Computed properties of C12H10Br2CdN2O4 (P-1)

C12H10Br2CdN2O4 was modelled from C12H10Cl2HgN2O4 (P-1) by replacing Hg by Cd, then replacing Cl by Br.

Method
The geometry is from HSE06+D3 (VASP, 520 eV cutoff) under symmetry constraints. Values from r2SCAN+D3(BJ) (our DFT code) follow a separate relaxation.

Computing times, on virtual CPUs of a shared AMD EPYC server
Method | k-points | One run
HSE06+D3 (VASP) | 3×2×1 | not given
r2SCAN+D3(BJ) (our DFT code) | 6×4×2 | 1.7 min on 1 CPU
MS2 (VASP) | 6×4×2 | not given
OFR2 (VASP) | 6×4×2 | not given
DD-RSH-CAM (VASP) | 4×2×1 | not given
One run is the wall time to compute the 31-atom cell from scratch, at fixed geometry with those k-points, plus any analysis of its bands, orbitals and charges, which differs between methods. One run of DD-RSH-CAM (VASP) leaves out the run for its permittivity. Semilocal runs correct the energies, forces and stresses of HSE06+D3 (VASP) for a coarse k-mesh, and a single run's time leaves them out.

The formation energy's elemental references include the Br2 molecule and diamond-cubic C. HSE06+D3 (VASP): In tests on layered crystals, this functional mostly had a layer's own lattice within 1%, but put the layers 2 to 3% too far apart. The HSE06+D3 k-mesh is coarse, which can put its gap about 0.1 eV off.

Properties
Property | HSE06+D3 | r2SCAN+D3(BJ)
Band gap (eV) | 3.27 | 2.38
Formation energy (eV/atom) | n/a | −0.442
Volume per atom (Å³) | 11.77 | 11.54

In HSE06+D3 the valence edge is mainly Br p; the conduction edge is mainly C p and O p. The hybrid DD-RSH-CAM in the program VASP disagrees on the band gap, giving 5.24 eV.

Stability
At 0 K, rVV10 in our DFT code finds no imaginary vibration at the zone centre.

Structure
Triclinic, P-1 (No. 2), with a = 3.868 Å, b = 6.788 Å, c = 14.198 Å, α = 99.3°, β = 94.3°, γ = 95.0°
H 2i (0.374, 0.458, 0.6100), 2i (0.611, 0.339, 0.2279), 2i (0.406, 0.488, 0.0858), 2i (0.256, 0.018, 0.2821), 2i (0.904, 0.150, 0.0389)
C 2i (0.538, 0.602, 0.3271), 2i (0.529, 0.489, 0.2361), 2i (0.417, 0.572, 0.1578), 2i (0.316, 0.766, 0.1738), 2i (0.184, 0.868, 0.0966), 2i (0.334, 0.868, 0.2673)
N 2i (0.557, 0.212, 0.6578)
O 2i (0.065, 0.031, 0.1141), 2i (0.200, 0.772, 0.0093)
Br 2i (0.017, 0.231, 0.4341)
Cd 1f (1/2, 0, 1/2)